Relaxed structures: HgSe

The amount of B in HgSe was varied, by putting it in place of one Hg atom in cells of 24 and 12 atoms. In each cell the atoms and the lattice relaxed.

HgSe (P3221), relaxed in r2SCAN+D4 (our DFT code):
{"group": "P3_221", "cell": {"a": 4.341, "c": 9.831}, "sites": [["Hg", "3a", 0, 0.293, "1/3"], ["Se", "3b", 0, 0.4945, "5/6"]]}

HgSe (P3221), relaxed in HSE06+D3(BJ) (our DFT code):
{"group": "P3_221", "cell": {"a": 4.229, "c": 9.656}, "sites": [["Hg", "3a", 0, 0.3249, "1/3"], ["Se", "3b", 0, 0.4754, "5/6"]]}

B substituting for Hg in HgSe (P3221), 8.33% B, relaxed in r2SCAN+D3(BJ) (our DFT code):
24
Lattice="8.6672 0 0 -4.3336 7.1732 -0.0191 0 -0.0219 9.7377" pbc="T T T"
Hg 1.537 2.506 0.075
Hg -0.516 6.011 0.09
Se 4.03 3.619 1.361
Se 2.144 -0.004 1.623
Se 6.575 -0.004 1.623
Se -0.304 3.547 1.865
Hg 3.818 1.155 3.137
Hg -2.797 4.659 3.152
Hg 1.449 4.617 3.26
Hg 8.142 0.833 3.427
Se 5.558 1.957 4.771
Se 3.192 5.328 4.885
Se -1.295 5.933 5.19
Se 1.031 1.454 5.307
Hg 3.36 3.25 6.292
B 1.896 -0.015 6.492
Hg 5.747 -0.015 6.492
Hg -0.973 3.894 6.672
Se -3.303 5.69 7.657
Se 3.039 1.211 7.774
Se 7.526 1.816 8.08
Se 1.225 5.187 8.193
Hg 3.808 6.311 9.538
Hg 5.782 2.527 9.705

B substituting for Hg in HgSe (P3221), 8.33% B, relaxed in rVV10 (our DFT code):
24
Lattice="8.7865 0 0 -4.3933 7.3099 -0.0099 0 -0.0094 9.9048" pbc="T T T"
Hg 1.507 2.538 0.058
Hg -0.557 6.102 0.1
Se 4.046 3.684 1.351
Se 2.114 -0.002 1.651
Se 6.629 -0.002 1.651
Se -0.347 3.622 1.94
Hg 3.836 1.205 3.192
Hg 5.9 4.769 3.234
Hg 1.471 4.744 3.324
Hg -0.545 0.907 3.486
Se 5.647 2.041 4.84
Se 3.269 5.471 4.985
Se -1.278 6.081 5.283
Se 1.082 1.496 5.423
Hg 3.445 3.342 6.436
B 1.959 -0.006 6.603
Hg 5.844 -0.006 6.603
Hg -0.948 3.955 6.761
Se -3.311 5.801 7.774
Se 3.115 1.217 7.914
Se 7.662 1.826 8.212
Se 1.254 5.257 8.357
Hg 3.848 6.39 9.71
Hg 5.864 2.554 9.872

B substituting for Hg in HgSe (P3221), 8.33% B, relaxed in r2SCAN+D4 (our DFT code):
24
Lattice="8.7269 0 0 -4.3635 7.2038 -0.0215 0 -0.0251 9.7599" pbc="T T T"
Hg 1.565 2.519 0.085
Hg -0.497 6.049 0.094
Se 4.081 3.632 1.376
Se 2.188 -0.004 1.627
Se 6.645 -0.004 1.627
Se -0.282 3.564 1.856
Hg 3.866 1.146 3.138
Hg -2.798 4.676 3.147
Hg 1.464 4.622 3.267
Hg 8.207 0.812 3.439
Se 5.591 1.943 4.788
Se 3.203 5.332 4.896
Se -1.329 5.956 5.208
Se 1.017 1.449 5.325
Hg 3.358 3.241 6.285
B 1.888 -0.017 6.507
Hg 5.771 -0.017 6.507
Hg -1.005 3.929 6.707
Se -3.346 5.721 7.667
Se 3.035 1.214 7.783
Se 7.566 1.839 8.095
Se 1.228 5.227 8.203
Hg 3.844 6.359 9.553
Hg 5.828 2.548 9.725

B substituting for Hg in HgSe (P3221), 8.33% B, relaxed in LDA (CP2K):
24
Lattice="8.3011 0 0 -4.1506 6.9457 -0.005 0 -0.0025 9.5924" pbc="T T T"
Hg 1.354 2.341 0.003
Hg -0.672 5.722 0.01
Hg 5.507 2.334 0.052
Se 3.712 3.511 1.333
Se 1.83 0 1.599
Se 6.082 0 1.599
Se -0.439 3.434 1.86
Hg 1.356 4.611 3.14
Hg 3.479 1.223 3.182
Hg 5.504 4.604 3.19
Hg 7.702 0.996 3.364
Se 5.377 2.1 4.695
Se 3.118 5.327 4.777
Se -1.058 5.783 5.064
Se 1.152 1.505 5.201
B 1.961 -0.002 6.395
Hg 5.565 -0.002 6.395
Hg 3.445 3.333 6.364
Hg -0.706 3.609 6.421
Se -2.998 5.438 7.584
Se 3.092 1.159 7.721
Se 7.269 1.615 8.008
Se 1.226 4.843 8.09
Hg 3.552 5.946 9.421

B substituting for Hg in HgSe (P3221), 16.7% B, relaxed in r2SCAN+D3(BJ) (our DFT code):
12
Lattice="4.2224 0 0 -2.1112 3.7124 -0.2652 0 -1.6009 19.8777" pbc="T T T"
Hg 1.246 3.195 -0.189
Se 1.763 0.673 1.638
Hg -0.818 2.333 3.095
Se 1.217 2.014 4.978
B 3.233 -0.534 6.626
Se 3.328 0.631 8.008
Hg 1.293 0.312 9.892
Se -0.348 1.972 11.349
Hg 3.357 -0.55 13.176
Se 0.782 0.464 14.791
Hg 1.055 -1.334 16.565
Se 2.893 0.581 18.073

B substituting for Hg in HgSe (P3221), 16.7% B, relaxed in rVV10 (our DFT code):
12
Lattice="4.3331 0 0 -2.1666 3.7949 -0.2761 0 -1.6805 20.0774" pbc="T T T"
Hg 1.255 3.199 -0.222
Se 1.796 0.677 1.653
Hg -0.867 2.363 3.115
Se 1.193 1.975 5.09
B 3.271 -0.56 6.692
Se 3.36 0.699 8.019
Hg 1.299 0.311 9.994
Se -0.371 1.998 11.455
Hg 3.422 -0.525 13.331
Se 0.878 0.477 14.924
Hg 1.219 -1.4 16.731
Se 3.044 0.517 18.262

B substituting for Hg in HgSe (P3221), 16.7% B, relaxed in r2SCAN+D4 (our DFT code):
12
Lattice="4.246 0 0 -2.123 3.7391 -0.2651 0 -1.6116 19.8814" pbc="T T T"
Hg 1.254 3.224 -0.191
Se 1.799 0.684 1.643
Hg -0.822 2.37 3.092
Se 1.218 2.042 4.975
B 3.241 -0.537 6.627
Se 3.341 0.623 8.014
Hg 1.301 0.294 9.897
Se -0.324 1.981 11.346
Hg 3.377 -0.56 13.18
Se 0.777 0.454 14.794
Hg 1.044 -1.343 16.568
Se 2.9 0.599 18.076

B substituting for Hg in HgSe (P3221), 16.7% B, relaxed in LDA (CP2K):
12
Lattice="4.0875 0 0 -2.0437 3.5791 -0.267 0 -1.5726 19.6005" pbc="T T T"
Hg 1.191 2.998 -0.208
Se 1.531 0.637 1.576
Hg -0.828 2.168 3.035
Se 1.147 1.852 4.911
B 3.075 -0.524 6.533
Se 3.19 0.679 7.889
Hg 1.215 0.363 9.765
Se -0.513 1.894 11.224
Hg 3.235 -0.468 13.008
Se 0.922 0.549 14.564
Hg 1.263 -1.311 16.334
Se 2.966 0.409 17.837
